Relaxed structures: Ni2ZrTiO6

In Ni2ZrTiO6, every Ni atom was replaced by Mn, Co or Zn. Each began in the structure of Ni2ZrTiO6, and the atoms and the lattice relaxed within its symmetry.

Mn2ZrTiO6 (R3), spin-polarized, not the ground state, relaxed in PBE (VASP):
{"group": "R3", "cell": {"a": 5.316, "c": 14.345}, "sites": [["Mn", "3a", 0, 0, 0.3602], ["Mn", "3a", 0, 0, 0.6389], ["O", "9b", 0.0063, 0.6341, 0.4205], ["O", "9b", 0.0402, 0.3701, 0.9124], ["Ti", "3a", 0, 0, 0.1466], ["Zr", "3a", 0, 0, 0.8555]]}

Zn2ZrTiO6 (R3), relaxed in PBE (VASP):
{"group": "R3", "cell": {"a": 5.278, "c": 14.124}, "sites": [["O", "9b", 0.0051, 0.639, 0.4207], ["O", "9b", 0.0379, 0.3711, 0.9136], ["Ti", "3a", 0, 0, 0.1457], ["Zn", "3a", 0, 0, 0.3594], ["Zn", "3a", 0, 0, 0.6353], ["Zr", "3a", 0, 0, 0.8564]]}

Zn2ZrTiO6 (R3), held on the lattice of Ni2ZrTiO6, relaxed in PBE (VASP):
{"group": "R3", "cell": {"a": 5.217, "c": 13.854}, "sites": [["O", "9b", 0.0038, 0.2964, 0.2468], ["O", "9b", 0.0073, 0.6399, 0.419], ["Ti", "3a", 0, 0, 0.1455], ["Zn", "3a", 0, 0, 0.3607], ["Zn", "3a", 0, 0, 0.6383], ["Zr", "3a", 0, 0, 0.8581]]}
